Relaxed structures: Y2CI2

In a sheet of Y2CI2, one Y atom in 14 was replaced by Sc or Hf. All runs used one cell of 35 atoms, in which the atoms and the in-plane lattice relaxed.

A sheet of Y2CI2, relaxed in r2SCAN:
35
Lattice="-9.6914 3.3572 0 1.9383 -10.0716 0 0 0 19.9934" pbc="T T F"
I 0 -8.953 6.53
I -5.815 -5.595 6.53
I -1.938 -5.595 6.53
I -7.753 -2.238 6.53
I -3.877 -2.238 6.53
I 0 -2.238 6.53
I -5.815 1.119 6.53
Y -1.938 -7.834 8.686
Y -7.753 -4.476 8.686
Y -3.877 -4.476 8.686
Y 0 -4.476 8.686
Y -5.815 -1.119 8.686
Y -1.938 -1.119 8.686
Y -7.753 2.238 8.686
C -3.877 -6.714 9.997
C 0 -6.714 9.997
C -5.815 -3.357 9.997
C -1.938 -3.357 9.997
C -7.753 0 9.997
C -3.877 0 9.997
C 0 0 9.997
Y 0 -8.953 11.307
Y -5.815 -5.595 11.307
Y -1.938 -5.595 11.307
Y -7.753 -2.238 11.307
Y -3.877 -2.238 11.307
Y 0 -2.238 11.307
Y -5.815 1.119 11.307
I -1.938 -7.834 13.463
I -7.753 -4.476 13.463
I -3.877 -4.476 13.463
I 0 -4.476 13.463
I -5.815 -1.119 13.463
I -1.938 -1.119 13.463
I -7.753 2.238 13.463

A sheet of Y2CI2, relaxed in PBEsol:
35
Lattice="-9.5396 3.3046 0 1.9079 -9.9139 0 0 0 19.9934" pbc="T T F"
I 0 -8.812 6.555
I -5.724 -5.508 6.555
I -1.908 -5.508 6.555
I -7.632 -2.203 6.555
I -3.816 -2.203 6.555
I 0 -2.203 6.555
I -5.724 1.102 6.555
Y -1.908 -7.711 8.694
Y -7.632 -4.406 8.694
Y -3.816 -4.406 8.694
Y 0 -4.406 8.694
Y -5.724 -1.102 8.694
Y -1.908 -1.102 8.694
Y -7.632 2.203 8.694
C -3.816 -6.609 9.997
C 0 -6.609 9.997
C -5.724 -3.305 9.997
C -1.908 -3.305 9.997
C -7.632 0 9.997
C -3.816 0 9.997
C 0 0 9.997
Y 0 -8.812 11.3
Y -5.724 -5.508 11.3
Y -1.908 -5.508 11.3
Y -7.632 -2.203 11.3
Y -3.816 -2.203 11.3
Y 0 -2.203 11.3
Y -5.724 1.102 11.3
I -1.908 -7.711 13.439
I -7.632 -4.406 13.439
I -3.816 -4.406 13.439
I 0 -4.406 13.439
I -5.724 -1.102 13.439
I -1.908 -1.102 13.439
I -7.632 2.203 13.439

A sheet of Y2CI2, relaxed in r2SCAN+D3(BJ):
35
Lattice="-9.6506 3.3431 0 1.9301 -10.0292 0 0 0 19.9934" pbc="T T F"
I 0 -8.915 6.534
I -5.79 -5.572 6.534
I -1.93 -5.572 6.534
I -7.72 -2.229 6.534
I -3.86 -2.229 6.534
I 0 -2.229 6.534
I -5.79 1.114 6.534
Y -1.93 -7.8 8.688
Y -7.72 -4.457 8.688
Y -3.86 -4.457 8.688
Y 0 -4.457 8.688
Y -5.79 -1.114 8.688
Y -1.93 -1.114 8.688
Y -7.72 2.229 8.688
C -3.86 -6.686 9.997
C 0 -6.686 9.997
C -5.79 -3.343 9.997
C -1.93 -3.343 9.997
C -7.72 0 9.997
C -3.86 0 9.997
C 0 0 9.997
Y 0 -8.915 11.306
Y -5.79 -5.572 11.306
Y -1.93 -5.572 11.306
Y -7.72 -2.229 11.306
Y -3.86 -2.229 11.306
Y 0 -2.229 11.306
Y -5.79 1.114 11.306
I -1.93 -7.8 13.46
I -7.72 -4.457 13.46
I -3.86 -4.457 13.46
I 0 -4.457 13.46
I -5.79 -1.114 13.46
I -1.93 -1.114 13.46
I -7.72 2.229 13.46

A sheet of Y2CI2, relaxed in HSE06:
35
Lattice="-9.6456 3.3413 0 1.9291 -10.024 0 0 0 19.9934" pbc="T T F"
I 0 -8.91 6.536
I -5.787 -5.569 6.536
I -1.929 -5.569 6.536
I -7.716 -2.228 6.536
I -3.858 -2.228 6.536
I 0 -2.228 6.536
I -5.787 1.114 6.536
Y -1.929 -7.796 8.691
Y -7.716 -4.455 8.691
Y -3.858 -4.455 8.691
Y 0 -4.455 8.691
Y -5.787 -1.114 8.691
Y -1.929 -1.114 8.691
Y -7.716 2.228 8.691
C -3.858 -6.683 9.997
C 0 -6.683 9.997
C -5.787 -3.341 9.997
C -1.929 -3.341 9.997
C -7.716 0 9.997
C -3.858 0 9.997
C 0 0 9.997
Y 0 -8.91 11.303
Y -5.787 -5.569 11.303
Y -1.929 -5.569 11.303
Y -7.716 -2.228 11.303
Y -3.858 -2.228 11.303
Y 0 -2.228 11.303
Y -5.787 1.114 11.303
I -1.929 -7.796 13.458
I -7.716 -4.455 13.458
I -3.858 -4.455 13.458
I 0 -4.455 13.458
I -5.787 -1.114 13.458
I -1.929 -1.114 13.458
I -7.716 2.228 13.458

A sheet of Y2CI2, relaxed in HISS:
35
Lattice="-9.6405 3.3396 0 1.9281 -10.0187 0 0 0 19.9934" pbc="T T F"
I 0 -8.905 6.542
I -5.784 -5.566 6.542
I -1.928 -5.566 6.542
I -7.712 -2.226 6.542
I -3.856 -2.226 6.542
I 0 -2.226 6.542
I -5.784 1.113 6.542
Y -1.928 -7.792 8.694
Y -7.712 -4.453 8.694
Y -3.856 -4.453 8.694
Y 0 -4.453 8.694
Y -5.784 -1.113 8.694
Y -1.928 -1.113 8.694
Y -7.712 2.226 8.694
C -3.856 -6.679 9.997
C 0 -6.679 9.997
C -5.784 -3.34 9.997
C -1.928 -3.34 9.997
C -7.712 0 9.997
C -3.856 0 9.997
C 0 0 9.997
Y 0 -8.905 11.3
Y -5.784 -5.566 11.3
Y -1.928 -5.566 11.3
Y -7.712 -2.226 11.3
Y -3.856 -2.226 11.3
Y 0 -2.226 11.3
Y -5.784 1.113 11.3
I -1.928 -7.792 13.452
I -7.712 -4.453 13.452
I -3.856 -4.453 13.452
I 0 -4.453 13.452
I -5.784 -1.113 13.452
I -1.928 -1.113 13.452
I -7.712 2.226 13.452

Sc substituting for Y in a sheet of Y2CI2, 1 in 14, relaxed in r2SCAN:
35
Lattice="-9.6568 3.3452 0 1.9314 -10.0356 0 0 0 19.9934" pbc="T T F"
I -1.94 -5.578 6.519
I -3.86 -2.221 6.519
I 0.006 -2.237 6.519
I -5.794 1.115 6.513
I 0.066 -8.885 6.604
I -5.858 -5.537 6.604
I -7.727 -2.305 6.604
Y -1.919 -7.815 8.674
Y -3.874 -4.472 8.674
Y 0.016 -4.465 8.674
Y -5.808 -1.121 8.674
Y -1.935 -1.099 8.674
Y -7.724 2.246 8.674
Sc -7.725 -4.46 8.805
C -3.845 -6.689 9.982
C 0.06 -6.726 9.985
C -7.724 -6.621 9.985
C -5.855 -3.379 9.985
C -1.931 -3.345 9.993
C -7.736 0.014 9.982
C -3.87 -0.016 9.982
Y 0.022 -8.91 11.297
Y -5.814 -5.562 11.297
Y -1.93 -5.577 11.294
Y -7.727 -2.254 11.297
Y -3.865 -2.23 11.294
Y 0.001 -2.228 11.294
Y -5.794 1.115 11.297
I -1.93 -7.804 13.454
I -7.725 -4.46 13.482
I -3.859 -4.463 13.45
I 0.001 -4.456 13.45
I -5.794 -1.117 13.454
I -1.935 -1.116 13.45
I -7.728 2.231 13.454

Sc substituting for Y in a sheet of Y2CI2, 1 in 14, relaxed in PBEsol:
35
Lattice="-9.5054 3.2928 0 1.9011 -9.8783 0 0 0 19.9934" pbc="T T F"
I -1.911 -5.49 6.542
I -3.799 -2.185 6.542
I 0.007 -2.203 6.542
I -5.703 1.098 6.538
I 0.069 -8.743 6.63
I -5.771 -5.447 6.63
I -7.606 -2.274 6.63
Y -1.89 -7.69 8.683
Y -3.813 -4.398 8.682
Y 0.012 -4.396 8.682
Y -5.715 -1.104 8.683
Y -1.902 -1.084 8.682
Y -7.604 2.208 8.683
Sc -7.604 -4.39 8.808
C -3.787 -6.584 9.984
C 0.055 -6.619 9.983
C -7.603 -6.522 9.983
C -5.759 -3.323 9.983
C -1.901 -3.293 9.991
C -7.613 0.012 9.984
C -3.809 -0.014 9.984
Y 0.017 -8.772 11.289
Y -5.719 -5.477 11.289
Y -1.897 -5.491 11.286
Y -7.606 -2.214 11.289
Y -3.807 -2.197 11.286
Y 0 -2.19 11.286
Y -5.703 1.098 11.291
I -1.899 -7.681 13.431
I -3.798 -4.394 13.426
I 0.001 -4.385 13.426
I -5.703 -1.1 13.431
I -1.906 -1.099 13.426
I -7.607 2.196 13.431
I -7.604 -4.39 13.453

Sc substituting for Y in a sheet of Y2CI2, 1 in 14, relaxed in r2SCAN+D3(BJ):
35
Lattice="-9.6157 3.331 0 1.9231 -9.9929 0 0 0 19.9934" pbc="T T F"
I -1.932 -5.554 6.522
I -3.844 -2.211 6.522
I 0.007 -2.227 6.522
I -5.769 1.11 6.517
I 0.066 -8.847 6.608
I -5.833 -5.513 6.608
I -7.694 -2.296 6.608
Y -1.911 -7.781 8.676
Y -3.858 -4.451 8.676
Y 0.014 -4.446 8.676
Y -5.783 -1.117 8.676
Y -1.926 -1.095 8.676
Y -7.691 2.236 8.676
Sc -7.693 -4.441 8.806
C -3.83 -6.66 9.983
C 0.058 -6.697 9.984
C -7.691 -6.594 9.984
C -5.829 -3.364 9.984
C -1.923 -3.331 9.992
C -7.702 0.014 9.983
C -3.853 -0.015 9.983
Y 0.02 -8.873 11.295
Y -1.921 -5.554 11.292
Y -5.788 -5.539 11.295
Y -7.694 -2.243 11.295
Y -3.849 -2.221 11.292
Y 0.001 -2.218 11.292
Y -5.769 1.11 11.296
I -3.843 -4.444 13.447
I 0.001 -4.437 13.447
I -1.927 -1.112 13.447
I -1.921 -7.771 13.451
I -7.693 -4.441 13.477
I -5.769 -1.113 13.451
I -7.695 2.221 13.451

Sc substituting for Y in a sheet of Y2CI2, 1 in 14, relaxed in HSE06:
35
Lattice="-9.6102 3.3291 0 1.922 -9.9873 0 0 0 19.9934" pbc="T T F"
I -1.931 -5.551 6.523
I -3.842 -2.211 6.523
I 0.007 -2.226 6.523
I -5.766 1.11 6.517
I 0.068 -8.841 6.61
I -5.832 -5.508 6.61
I -7.69 -2.296 6.61
Y -1.91 -7.778 8.678
Y -3.855 -4.45 8.678
Y 0.015 -4.442 8.678
Y -5.781 -1.115 8.678
Y -1.926 -1.095 8.678
Y -7.686 2.235 8.678
Sc -7.688 -4.439 8.812
C -3.826 -6.657 9.982
C 0.059 -6.694 9.985
C -7.687 -6.589 9.985
C -5.826 -3.362 9.985
C -1.922 -3.329 9.992
C -7.698 0.015 9.982
C -3.852 -0.016 9.982
Y 0.021 -8.868 11.293
Y -1.919 -5.551 11.289
Y -5.785 -5.536 11.293
Y -7.69 -2.242 11.293
Y -3.848 -2.221 11.289
Y 0.001 -2.216 11.289
Y -5.766 1.11 11.293
I -1.921 -7.766 13.449
I -3.84 -4.442 13.445
I 0.001 -4.434 13.445
I -5.765 -1.112 13.449
I -1.927 -1.112 13.445
I -7.69 2.22 13.449
I -7.688 -4.439 13.476

Sc substituting for Y in a sheet of Y2CI2, 1 in 14, relaxed in HISS:
35
Lattice="-9.6048 3.3272 0 1.921 -9.9816 0 0 0 19.9934" pbc="T T F"
I -1.929 -5.548 6.53
I -3.84 -2.21 6.53
I 0.006 -2.224 6.53
I -5.763 1.109 6.523
I 0.067 -8.836 6.615
I -5.828 -5.505 6.615
I -7.686 -2.295 6.615
Y -1.908 -7.774 8.681
Y -3.853 -4.448 8.681
Y 0.015 -4.44 8.681
Y -5.779 -1.115 8.681
Y -1.926 -1.094 8.681
Y -7.681 2.235 8.681
Sc -7.684 -4.436 8.818
C -3.824 -6.653 9.982
C 0.059 -6.69 9.985
C -7.682 -6.585 9.985
C -5.823 -3.36 9.985
C -1.921 -3.327 9.991
C -7.694 0.015 9.982
C -3.85 -0.016 9.982
Y 0.02 -8.863 11.29
Y -5.781 -5.533 11.29
Y -1.917 -5.548 11.285
Y -7.686 -2.24 11.29
Y -3.846 -2.22 11.285
Y 0.001 -2.213 11.285
Y -5.763 1.109 11.289
I -1.92 -7.762 13.443
I -3.837 -4.439 13.439
I 0 -4.431 13.439
I -5.762 -1.111 13.443
I -1.926 -1.111 13.439
I -7.686 2.219 13.443
I -7.684 -4.436 13.47

Hf substituting for Y in a sheet of Y2CI2, 1 in 14, spin-polarized, relaxed in r2SCAN:
35
Lattice="-9.6333 3.3371 0 1.9267 -10.0112 0 0 0 19.9934" pbc="T T F"
I -1.935 -5.568 6.521
I -3.855 -2.215 6.521
I 0.009 -2.229 6.521
I -5.78 1.112 6.512
I 0.074 -8.857 6.598
I -5.853 -5.518 6.598
I -7.708 -2.31 6.598
Y -1.91 -7.81 8.672
Y -3.866 -4.476 8.666
Y 0.029 -4.447 8.666
Y -5.808 -1.115 8.672
Y -1.943 -1.088 8.666
Y -7.695 2.251 8.672
Hf -7.707 -4.449 8.882
C 0.163 -6.776 9.935
C -7.701 -6.482 9.935
C -5.949 -3.428 9.935
C -3.825 -6.665 9.983
C -1.927 -3.337 9.999
C -7.729 0.02 9.983
C -3.859 -0.029 9.983
Y 0.01 -8.896 11.322
Y -5.788 -5.554 11.322
Y -1.953 -5.548 11.291
Y 0.001 -2.254 11.291
Y -7.709 -2.235 11.322
Y -3.829 -2.209 11.291
Y -5.78 1.112 11.297
I -1.928 -7.774 13.455
I -7.707 -4.449 13.503
I -3.848 -4.443 13.454
I -0.008 -4.448 13.454
I -5.769 -1.117 13.455
I -1.924 -1.12 13.454
I -7.716 2.217 13.455

Hf substituting for Y in a sheet of Y2CI2, 1 in 14, spin-polarized, relaxed in PBEsol:
35
Lattice="-9.4809 3.2843 0 1.8962 -9.8529 0 0 0 19.9934" pbc="T T F"
I -1.906 -5.48 6.543
I -3.792 -2.178 6.543
I 0.01 -2.195 6.543
I -5.689 1.095 6.537
I 0.076 -8.715 6.627
I -5.764 -5.43 6.627
I -7.585 -2.277 6.627
Y -1.883 -7.681 8.682
Y -3.804 -4.399 8.676
Y 0.023 -4.379 8.676
Y -5.71 -1.098 8.682
Y -1.908 -1.075 8.676
Y -7.576 2.21 8.682
Hf -7.585 -4.379 8.873
C 0.146 -6.659 9.935
C -7.579 -6.396 9.935
C -5.84 -3.366 9.935
C -3.767 -6.56 9.985
C -1.896 -3.284 9.995
C -7.605 0.017 9.985
C -3.798 -0.026 9.985
Y 0.006 -8.757 11.313
Y -5.692 -5.469 11.313
Y -1.913 -5.464 11.282
Y -7.587 -2.195 11.313
Y -3.775 -2.18 11.282
Y 0 -2.209 11.282
Y -5.689 1.095 11.293
I -1.897 -7.651 13.433
I -3.785 -4.375 13.429
I -0.007 -4.375 13.429
I -5.678 -1.1 13.433
I -1.896 -1.103 13.429
I -7.595 2.183 13.433
I -7.585 -4.379 13.469

Hf substituting for Y in a sheet of Y2CI2, 1 in 14, spin-polarized, relaxed in r2SCAN+D3(BJ):
35
Lattice="-9.5916 3.3226 0 1.9183 -9.9679 0 0 0 19.9934" pbc="T T F"
I -1.927 -5.544 6.523
I -3.838 -2.205 6.523
I 0.01 -2.22 6.523
I -5.755 1.108 6.515
I 0.074 -8.819 6.603
I -5.828 -5.494 6.603
I -7.674 -2.3 6.603
Y -1.903 -7.775 8.674
Y -3.848 -4.455 8.669
Y 0.027 -4.428 8.669
Y -5.782 -1.11 8.674
Y -1.934 -1.085 8.669
Y -7.662 2.24 8.674
Hf -7.673 -4.43 8.88
C 0.158 -6.743 9.935
C -7.668 -6.459 9.935
C -5.919 -3.411 9.935
C -3.809 -6.636 9.984
C -1.918 -3.323 9.997
C -7.695 0.019 9.984
C -3.843 -0.028 9.984
Y 0.008 -8.859 11.321
Y -5.76 -5.531 11.321
Y -1.94 -5.526 11.289
Y -7.676 -2.223 11.321
Y -3.816 -2.202 11.289
Y 0.001 -2.24 11.289
Y -5.755 1.108 11.296
I -1.92 -7.741 13.453
I -7.673 -4.43 13.497
I -3.831 -4.424 13.45
I -0.008 -4.428 13.45
I -5.744 -1.112 13.453
I -1.916 -1.116 13.45
I -7.683 2.208 13.453

Hf substituting for Y in a sheet of Y2CI2, 1 in 14, spin-polarized, relaxed in HISS:
35
Lattice="-9.5799 3.3186 0 1.916 -9.9557 0 0 0 19.9934" pbc="T T F"
I -1.923 -5.538 6.531
I -3.834 -2.203 6.531
I 0.009 -2.215 6.531
I -5.748 1.106 6.522
I 0.077 -8.808 6.611
I -5.822 -5.485 6.611
I -7.666 -2.299 6.611
Y -1.899 -7.769 8.678
Y -3.842 -4.45 8.673
Y 0.027 -4.421 8.673
Y -5.778 -1.108 8.678
Y -1.933 -1.085 8.673
Y -7.65 2.24 8.678
Hf -7.664 -4.425 8.891
C 0.156 -6.734 9.936
C -7.658 -6.454 9.936
C -5.909 -3.405 9.936
C -3.805 -6.629 9.985
C -1.916 -3.319 9.995
C -7.684 0.019 9.985
C -3.838 -0.027 9.985
Y 0.007 -8.85 11.317
Y -5.751 -5.525 11.317
Y -1.938 -5.521 11.283
Y -7.668 -2.218 11.317
Y -3.812 -2.198 11.283
Y 0.002 -2.237 11.283
Y -5.748 1.106 11.29
I -1.917 -7.731 13.444
I -3.826 -4.417 13.442
I -0.01 -4.423 13.442
I -5.737 -1.111 13.444
I -1.913 -1.115 13.442
I -7.674 2.205 13.444
I -7.664 -4.425 13.489
